Relaxed structures: Cd4HgSTe4

In Cd4HgSTe4, one S atom in 4 was replaced by P, Se or Br. All runs used one cell of 40 atoms, in which the atoms and the lattice relaxed.

Cd4HgSTe4 (R3m), relaxed in r2SCAN+rVV10 (our DFT code):
{"group": "R3m", "cell": {"a": 4.518, "c": 55.306}, "sites": [["Cd", "3a", 0, 0, 0.1949], ["Cd", "3a", 0, 0, 0.4024], ["Cd", "3a", 0, 0, 0.8051], ["Cd", "3a", 0, 0, 0], ["Hg", "3a", 0, 0, 0.5973], ["S", "3a", 0, 0, 0.1491], ["Te", "3a", 0, 0, 0.3516], ["Te", "3a", 0, 0, 0.5465], ["Te", "3a", 0, 0, 0.754], ["Te", "3a", 0, 0, 0.9491]]}

Cd4HgSTe4 (R3m), relaxed in HISS (our DFT code):
{"group": "R3m", "cell": {"a": 4.521, "c": 55.375}, "sites": [["Cd", "3a", 0, 0, 0.1952], ["Cd", "3a", 0, 0, 0.4023], ["Cd", "3a", 0, 0, 0.8048], ["Cd", "3a", 0, 0, 0.9998], ["Hg", "3a", 0, 0, 0.5975], ["S", "3a", 0, 0, 0.1494], ["Te", "3a", 0, 0, 0.3514], ["Te", "3a", 0, 0, 0.5468], ["Te", "3a", 0, 0, 0.7538], ["Te", "3a", 0, 0, 0.9489]]}

Cd4HgSTe4 (R3m), relaxed in optB88-vdW (CP2K):
{"group": "R3m", "cell": {"a": 4.609, "c": 56.38}, "sites": [["Cd", "3a", 0, 0, 0.1951], ["Cd", "3a", 0, 0, 0.5973], ["Cd", "3a", 0, 0, 0.8053], ["Cd", "3a", 0, 0, 0.9996], ["Hg", "3a", 0, 0, 0.4029], ["S", "3a", 0, 0, 0.8511], ["Te", "3a", 0, 0, 0.0505], ["Te", "3a", 0, 0, 0.2461], ["Te", "3a", 0, 0, 0.4539], ["Te", "3a", 0, 0, 0.6482]]}

P substituting for S in Cd4HgSTe4 (R3m), 1 in 4, relaxed in r2SCAN (our DFT code):
{"group": "R3m", "cell": {"a": 9.047, "c": 56.09}, "sites": [["Cd", "3a", 0, 0, 0.3054], ["Cd", "3a", 0, 0, 0.5008], ["Cd", "3a", 0, 0, 0.6936], ["Cd", "3a", 0, 0, 0.9011], ["Cd", "9b", 0.0135, 0.5068, 0.3058], ["Cd", "9b", 0.1676, 0.3353, 0.2363], ["Cd", "9b", 0.1679, 0.3358, 0.833], ["Cd", "9b", 0.1683, 0.3366, 0.0274], ["Hg", "3a", 0, 0, 0.0957], ["Hg", "9b", 0.0022, 0.5011, 0.097], ["P", "3a", 0, 0, 0.6493], ["S", "9b", 0.1669, 0.3337, 0.9824], ["Te", "3a", 0, 0, 0.0459], ["Te", "3a", 0, 0, 0.2542], ["Te", "3a", 0, 0, 0.4503], ["Te", "3a", 0, 0, 0.8506], ["Te", "9b", 0.001, 0.5005, 0.8521], ["Te", "9b", 0.1668, 0.3335, 0.3806], ["Te", "9b", 0.1675, 0.3349, 0.7825], ["Te", "9b", 0.1688, 0.3375, 0.5873]]}

P substituting for S in Cd4HgSTe4 (R3m), 1 in 4, relaxed in PBEsol (our DFT code):
{"group": "R3m", "cell": {"a": 8.956, "c": 55.505}, "sites": [["Cd", "3a", 0, 0, 0.3054], ["Cd", "3a", 0, 0, 0.5008], ["Cd", "3a", 0, 0, 0.6936], ["Cd", "3a", 0, 0, 0.9009], ["Cd", "9b", 0.0126, 0.5063, 0.3058], ["Cd", "9b", 0.1677, 0.3355, 0.2363], ["Cd", "9b", 0.1681, 0.3361, 0.833], ["Cd", "9b", 0.1683, 0.3366, 0.0274], ["Hg", "3a", 0, 0, 0.0958], ["Hg", "9b", 0.0022, 0.5011, 0.0971], ["P", "3a", 0, 0, 0.6492], ["S", "9b", 0.1667, 0.3334, 0.9823], ["Te", "3a", 0, 0, 0.0459], ["Te", "3a", 0, 0, 0.2542], ["Te", "3a", 0, 0, 0.4503], ["Te", "3a", 0, 0, 0.8505], ["Te", "9b", 0.001, 0.5005, 0.8522], ["Te", "9b", 0.1669, 0.3338, 0.3805], ["Te", "9b", 0.1675, 0.335, 0.7826], ["Te", "9b", 0.169, 0.3379, 0.5873]]}

P substituting for S in Cd4HgSTe4 (R3m), 1 in 4, relaxed in r2SCAN+rVV10 (our DFT code):
{"group": "R3m", "cell": {"a": 8.985, "c": 55.781}, "sites": [["Cd", "3a", 0, 0, 0.0993], ["Cd", "3a", 0, 0, 0.3066], ["Cd", "3a", 0, 0, 0.4991], ["Cd", "3a", 0, 0, 0.6945], ["Cd", "9b", 0.0024, 0.5012, 0.0969], ["Cd", "9b", 0.0033, 0.5016, 0.5004], ["Cd", "9b", 0.0039, 0.502, 0.306], ["Cd", "9b", 0.1729, 0.3459, 0.0274], ["Hg", "3a", 0, 0, 0.9046], ["Hg", "9b", 0.1678, 0.3357, 0.2363], ["P", "3a", 0, 0, 0.3509], ["S", "9b", 0.0001, 0.5, 0.351], ["Te", "3a", 0, 0, 0.1496], ["Te", "3a", 0, 0, 0.5496], ["Te", "3a", 0, 0, 0.7457], ["Te", "3a", 0, 0, 0.9543], ["Te", "9b", 0.0005, 0.5002, 0.9527], ["Te", "9b", 0.0022, 0.5011, 0.5508], ["Te", "9b", 0.0051, 0.5025, 0.7459], ["Te", "9b", 0.1672, 0.3344, 0.4811]]}

P substituting for S in Cd4HgSTe4 (R3m), 1 in 4, relaxed in HSE06 (our DFT code):
{"group": "R3m", "cell": {"a": 9.051, "c": 56.161}, "sites": [["Cd", "3a", 0, 0, 0.1948], ["Cd", "3a", 0, 0, 0.5987], ["Cd", "3a", 0, 0, 0.8063], ["Cd", "3a", 0, 0, 0.9993], ["Cd", "9b", 0.0018, 0.5009, 0.5971], ["Cd", "9b", 0.002, 0.501, 0.0002], ["Cd", "9b", 0.0027, 0.5013, 0.8059], ["Cd", "9b", 0.1737, 0.3475, 0.5279], ["Hg", "3a", 0, 0, 0.404], ["Hg", "9b", 0.1676, 0.3353, 0.7363], ["P", "3a", 0, 0, 0.8505], ["S", "9b", 0.0009, 0.5004, 0.8507], ["Te", "3a", 0, 0, 0.0499], ["Te", "3a", 0, 0, 0.246], ["Te", "3a", 0, 0, 0.4536], ["Te", "3a", 0, 0, 0.6493], ["Te", "9b", 0.0013, 0.5006, 0.0508], ["Te", "9b", 0.0038, 0.5019, 0.2463], ["Te", "9b", 0.1668, 0.3335, 0.7858], ["Te", "9b", 0.1671, 0.3342, 0.9814]]}

P substituting for S in Cd4HgSTe4 (R3m), 1 in 4, relaxed in optB88-vdW (CP2K):
{"group": "R3m", "cell": {"a": 9.172, "c": 56.824}, "sites": [["Cd", "3a", 0, 0, 0.0989], ["Cd", "3a", 0, 0, 0.3066], ["Cd", "3a", 0, 0, 0.4988], ["Cd", "3a", 0, 0, 0.6947], ["Cd", "9b", 0.0023, 0.5012, 0.0968], ["Cd", "9b", 0.0028, 0.5014, 0.5], ["Cd", "9b", 0.004, 0.502, 0.3062], ["Cd", "9b", 0.1732, 0.3464, 0.0276], ["Hg", "3a", 0, 0, 0.9047], ["Hg", "9b", 0.1678, 0.3356, 0.2364], ["P", "3a", 0, 0, 0.3509], ["S", "9b", 0.0005, 0.5003, 0.3512], ["Te", "3a", 0, 0, 0.1493], ["Te", "3a", 0, 0, 0.5493], ["Te", "3a", 0, 0, 0.7458], ["Te", "3a", 0, 0, 0.9548], ["Te", "9b", 0.0003, 0.5002, 0.9531], ["Te", "9b", 0.0021, 0.5011, 0.5505], ["Te", "9b", 0.0046, 0.5023, 0.7459], ["Te", "9b", 0.1672, 0.3344, 0.481]]}

Se substituting for S in Cd4HgSTe4 (R3m), 1 in 4, relaxed in r2SCAN (our DFT code):
{"group": "R3m", "cell": {"a": 9.113, "c": 55.724}, "sites": [["Cd", "3a", 0, 0, 0.0005], ["Cd", "3a", 0, 0, 0.1966], ["Cd", "3a", 0, 0, 0.4014], ["Cd", "3a", 0, 0, 0.8047], ["Cd", "9b", 0.1667, 0.3334, 0.5284], ["Cd", "9b", 0.1668, 0.3336, 0.7359], ["Cd", "9b", 0.1673, 0.3347, 0.3332], ["Cd", "9b", 0.1712, 0.3425, 0.1378], ["Hg", "3a", 0, 0, 0.5972], ["Hg", "9b", 0.0013, 0.5007, 0.5977], ["S", "9b", 0.1667, 0.3334, 0.4826], ["Se", "3a", 0, 0, 0.149], ["Te", "3a", 0, 0, 0.3507], ["Te", "3a", 0, 0, 0.5464], ["Te", "3a", 0, 0, 0.7538], ["Te", "3a", 0, 0, 0.9497], ["Te", "9b", 0.0006, 0.5003, 0.3516], ["Te", "9b", 0.002, 0.501, 0.5469], ["Te", "9b", 0.1669, 0.3339, 0.2824], ["Te", "9b", 0.1677, 0.3355, 0.0868]]}

Se substituting for S in Cd4HgSTe4 (R3m), 1 in 4, relaxed in PBEsol (our DFT code):
{"group": "R3m", "cell": {"a": 9.023, "c": 55.193}, "sites": [["Cd", "3a", 0, 0, 0.0005], ["Cd", "3a", 0, 0, 0.1965], ["Cd", "3a", 0, 0, 0.4013], ["Cd", "3a", 0, 0, 0.8047], ["Cd", "9b", 0.1667, 0.3333, 0.5283], ["Cd", "9b", 0.1668, 0.3337, 0.7359], ["Cd", "9b", 0.1674, 0.3348, 0.3332], ["Cd", "9b", 0.1714, 0.3428, 0.1379], ["Hg", "3a", 0, 0, 0.5972], ["Hg", "9b", 0.0013, 0.5006, 0.5977], ["S", "9b", 0.1667, 0.3335, 0.4825], ["Se", "3a", 0, 0, 0.1489], ["Te", "3a", 0, 0, 0.3507], ["Te", "3a", 0, 0, 0.5464], ["Te", "3a", 0, 0, 0.7538], ["Te", "3a", 0, 0, 0.9498], ["Te", "9b", 0.0006, 0.5003, 0.3517], ["Te", "9b", 0.002, 0.501, 0.5469], ["Te", "9b", 0.1669, 0.3339, 0.2825], ["Te", "9b", 0.1678, 0.3355, 0.0868]]}

Se substituting for S in Cd4HgSTe4 (R3m), 1 in 4, relaxed in r2SCAN+rVV10 (our DFT code):
{"group": "R3m", "cell": {"a": 9.055, "c": 55.383}, "sites": [["Cd", "3a", 0, 0, 0.0987], ["Cd", "3a", 0, 0, 0.3035], ["Cd", "3a", 0, 0, 0.4995], ["Cd", "3a", 0, 0, 0.6952], ["Cd", "9b", 0.0003, 0.5001, 0.3049], ["Cd", "9b", 0.0003, 0.5002, 0.0974], ["Cd", "9b", 0.0016, 0.5008, 0.5002], ["Cd", "9b", 0.0093, 0.5047, 0.6954], ["Hg", "3a", 0, 0, 0.903], ["Hg", "9b", 0.1674, 0.3347, 0.2357], ["S", "9b", 0.0003, 0.5002, 0.3508], ["Se", "3a", 0, 0, 0.3511], ["Te", "3a", 0, 0, 0.1494], ["Te", "3a", 0, 0, 0.5502], ["Te", "3a", 0, 0, 0.7461], ["Te", "3a", 0, 0, 0.9537], ["Te", "9b", 0.0007, 0.5004, 0.551], ["Te", "9b", 0.0024, 0.5012, 0.7465], ["Te", "9b", 0.167, 0.334, 0.4816], ["Te", "9b", 0.1676, 0.3353, 0.2864]]}

Se substituting for S in Cd4HgSTe4 (R3m), 1 in 4, relaxed in HSE06 (our DFT code):
{"group": "R3m", "cell": {"a": 9.114, "c": 55.785}, "sites": [["Cd", "3a", 0, 0, 0.1955], ["Cd", "3a", 0, 0, 0.5987], ["Cd", "3a", 0, 0, 0.8032], ["Cd", "3a", 0, 0, 0.9997], ["Cd", "9b", 0.0003, 0.5002, 0.5976], ["Cd", "9b", 0.0012, 0.5006, 0.0002], ["Cd", "9b", 0.009, 0.5045, 0.1957], ["Cd", "9b", 0.1668, 0.3335, 0.1381], ["Hg", "3a", 0, 0, 0.4026], ["Hg", "9b", 0.1673, 0.3345, 0.7355], ["S", "9b", 0.1667, 0.3335, 0.1839], ["Se", "3a", 0, 0, 0.8508], ["Te", "3a", 0, 0, 0.0505], ["Te", "3a", 0, 0, 0.2463], ["Te", "3a", 0, 0, 0.4533], ["Te", "3a", 0, 0, 0.6493], ["Te", "9b", 0.0004, 0.5002, 0.051], ["Te", "9b", 0.002, 0.501, 0.2467], ["Te", "9b", 0.1669, 0.3339, 0.9818], ["Te", "9b", 0.1677, 0.3353, 0.7862]]}

Se substituting for S in Cd4HgSTe4 (R3m), 1 in 4, relaxed in HISS (our DFT code):
{"group": "R3m", "cell": {"a": 9.06, "c": 55.462}, "sites": [["Cd", "3a", 0, 0, 0.1954], ["Cd", "3a", 0, 0, 0.5987], ["Cd", "3a", 0, 0, 0.8032], ["Cd", "3a", 0, 0, 0.9997], ["Cd", "9b", 0.0002, 0.5001, 0.5976], ["Cd", "9b", 0.0012, 0.5006, 0.0003], ["Cd", "9b", 0.0091, 0.5045, 0.1956], ["Cd", "9b", 0.1667, 0.3335, 0.138], ["Hg", "3a", 0, 0, 0.4026], ["Hg", "9b", 0.1673, 0.3345, 0.7355], ["S", "9b", 0.1667, 0.3334, 0.1838], ["Se", "3a", 0, 0, 0.8507], ["Te", "3a", 0, 0, 0.0505], ["Te", "3a", 0, 0, 0.2463], ["Te", "3a", 0, 0, 0.4533], ["Te", "3a", 0, 0, 0.6493], ["Te", "9b", 0.0004, 0.5002, 0.0511], ["Te", "9b", 0.002, 0.501, 0.2466], ["Te", "9b", 0.1669, 0.3339, 0.9819], ["Te", "9b", 0.1677, 0.3353, 0.7862]]}

Se substituting for S in Cd4HgSTe4 (R3m), 1 in 4, relaxed in optB88-vdW (CP2K):
{"group": "R3m", "cell": {"a": 9.238, "c": 56.466}, "sites": [["Cd", "3a", 0, 0, 0.1954], ["Cd", "3a", 0, 0, 0.5984], ["Cd", "3a", 0, 0, 0.8037], ["Cd", "3a", 0, 0, 0.9991], ["Cd", "9b", 0.0005, 0.5002, 0.5972], ["Cd", "9b", 0.0013, 0.5006, 0.9998], ["Cd", "9b", 0.0096, 0.5048, 0.1955], ["Cd", "9b", 0.1667, 0.3335, 0.1385], ["Hg", "3a", 0, 0, 0.4029], ["Hg", "9b", 0.1674, 0.3348, 0.7359], ["S", "9b", 0.0002, 0.5001, 0.851], ["Se", "3a", 0, 0, 0.8513], ["Te", "3a", 0, 0, 0.0499], ["Te", "3a", 0, 0, 0.2462], ["Te", "3a", 0, 0, 0.454], ["Te", "3a", 0, 0, 0.6491], ["Te", "9b", 0.0004, 0.5002, 0.0506], ["Te", "9b", 0.0022, 0.5011, 0.2465], ["Te", "9b", 0.167, 0.3339, 0.9815], ["Te", "9b", 0.1677, 0.3354, 0.7868]]}

Br substituting for S in Cd4HgSTe4 (R3m), 1 in 4, relaxed in r2SCAN (our DFT code):
{"group": "R3m", "cell": {"a": 9.204, "c": 55.538}, "sites": [["Br", "3a", 0, 0, 0.8509], ["Cd", "3a", 0, 0, 0.1949], ["Cd", "3a", 0, 0, 0.5986], ["Cd", "3a", 0, 0, 0.7998], ["Cd", "3a", 0, 0, 0.9998], ["Cd", "9b", 0.0006, 0.5003, 0.0001], ["Cd", "9b", 0.044, 0.522, 0.1967], ["Cd", "9b", 0.1682, 0.3364, 0.9312], ["Cd", "9b", 0.1689, 0.3378, 0.1377], ["Hg", "3a", 0, 0, 0.4009], ["Hg", "9b", 0.1673, 0.3346, 0.735], ["S", "9b", 0.0003, 0.5001, 0.8505], ["Te", "3a", 0, 0, 0.0508], ["Te", "3a", 0, 0, 0.2463], ["Te", "3a", 0, 0, 0.4528], ["Te", "3a", 0, 0, 0.6494], ["Te", "9b", 0.1667, 0.3334, 0.5805], ["Te", "9b", 0.1669, 0.3337, 0.9823], ["Te", "9b", 0.1671, 0.3343, 0.3845], ["Te", "9b", 0.169, 0.3381, 0.7867]]}

Br substituting for S in Cd4HgSTe4 (R3m), 1 in 4, relaxed in PBEsol (our DFT code):
{"group": "R3m", "cell": {"a": 9.107, "c": 55.001}, "sites": [["Br", "3a", 0, 0, 0.6489], ["Cd", "3a", 0, 0, 0.305], ["Cd", "3a", 0, 0, 0.5002], ["Cd", "3a", 0, 0, 0.6999], ["Cd", "3a", 0, 0, 0.9015], ["Cd", "9b", 0.003, 0.5015, 0.9021], ["Cd", "9b", 0.0044, 0.5022, 0.6956], ["Cd", "9b", 0.1669, 0.3337, 0.8333], ["Cd", "9b", 0.188, 0.376, 0.6367], ["Hg", "3a", 0, 0, 0.099], ["Hg", "9b", 0.0011, 0.5005, 0.0983], ["S", "9b", 0.1671, 0.3343, 0.9828], ["Te", "3a", 0, 0, 0.0473], ["Te", "3a", 0, 0, 0.2537], ["Te", "3a", 0, 0, 0.4492], ["Te", "3a", 0, 0, 0.8507], ["Te", "9b", 0.0003, 0.5002, 0.8511], ["Te", "9b", 0.0004, 0.5002, 0.2528], ["Te", "9b", 0.0009, 0.5005, 0.4489], ["Te", "9b", 0.0049, 0.5024, 0.0467]]}

Br substituting for S in Cd4HgSTe4 (R3m), 1 in 4, relaxed in r2SCAN+rVV10 (our DFT code):
{"group": "R3m", "cell": {"a": 9.145, "c": 55.149}, "sites": [["Br", "3a", 0, 0, 0.6489], ["Cd", "3a", 0, 0, 0.3054], ["Cd", "3a", 0, 0, 0.5002], ["Cd", "3a", 0, 0, 0.7001], ["Cd", "3a", 0, 0, 0.9016], ["Cd", "9b", 0.0032, 0.5016, 0.9021], ["Cd", "9b", 0.005, 0.5025, 0.6956], ["Cd", "9b", 0.1668, 0.3336, 0.8332], ["Cd", "9b", 0.1875, 0.375, 0.6369], ["Hg", "3a", 0, 0, 0.0993], ["Hg", "9b", 0.0015, 0.5008, 0.0982], ["S", "9b", 0.1673, 0.3347, 0.9827], ["Te", "3a", 0, 0, 0.0474], ["Te", "3a", 0, 0, 0.2538], ["Te", "3a", 0, 0, 0.4491], ["Te", "3a", 0, 0, 0.8507], ["Te", "9b", 0.0005, 0.5003, 0.851], ["Te", "9b", 0.0005, 0.5003, 0.2529], ["Te", "9b", 0.0014, 0.5007, 0.4488], ["Te", "9b", 0.005, 0.5025, 0.0465]]}

Br substituting for S in Cd4HgSTe4 (R3m), 1 in 4, relaxed in HSE06 (our DFT code):
{"group": "R3m", "cell": {"a": 9.204, "c": 55.682}, "sites": [["Br", "3a", 0, 0, 0.6495], ["Cd", "3a", 0, 0, 0.3049], ["Cd", "3a", 0, 0, 0.5002], ["Cd", "3a", 0, 0, 0.7004], ["Cd", "3a", 0, 0, 0.9011], ["Cd", "9b", 0.0029, 0.5014, 0.902], ["Cd", "9b", 0.004, 0.502, 0.6957], ["Cd", "9b", 0.1671, 0.3341, 0.8331], ["Cd", "9b", 0.1892, 0.3783, 0.6365], ["Hg", "3a", 0, 0, 0.0987], ["Hg", "9b", 0.0012, 0.5006, 0.0984], ["S", "9b", 0.0006, 0.5003, 0.6497], ["Te", "3a", 0, 0, 0.0473], ["Te", "3a", 0, 0, 0.2536], ["Te", "3a", 0, 0, 0.4491], ["Te", "3a", 0, 0, 0.8504], ["Te", "9b", 0.0003, 0.5002, 0.851], ["Te", "9b", 0.0005, 0.5002, 0.4488], ["Te", "9b", 0.0048, 0.5024, 0.0469], ["Te", "9b", 0.1668, 0.3335, 0.5861]]}

Br substituting for S in Cd4HgSTe4 (R3m), 1 in 4, relaxed in optB88-vdW (CP2K):
{"group": "R3m", "cell": {"a": 9.323, "c": 56.308}, "sites": [["Br", "3a", 0, 0, 0.8513], ["Cd", "3a", 0, 0, 0.195], ["Cd", "3a", 0, 0, 0.5983], ["Cd", "3a", 0, 0, 0.8], ["Cd", "3a", 0, 0, 0.9993], ["Cd", "9b", 0.0002, 0.5001, 0.9998], ["Cd", "9b", 0.0415, 0.5208, 0.1968], ["Cd", "9b", 0.1683, 0.3365, 0.9311], ["Cd", "9b", 0.1696, 0.3393, 0.138], ["Hg", "3a", 0, 0, 0.4007], ["Hg", "9b", 0.1676, 0.3352, 0.7354], ["S", "9b", 0.0001, 0.5001, 0.8508], ["Te", "3a", 0, 0, 0.0504], ["Te", "3a", 0, 0, 0.2462], ["Te", "3a", 0, 0, 0.4527], ["Te", "3a", 0, 0, 0.6491], ["Te", "9b", 0.1668, 0.3337, 0.5805], ["Te", "9b", 0.1669, 0.3339, 0.982], ["Te", "9b", 0.1676, 0.3352, 0.3841], ["Te", "9b", 0.1694, 0.3387, 0.7872]]}
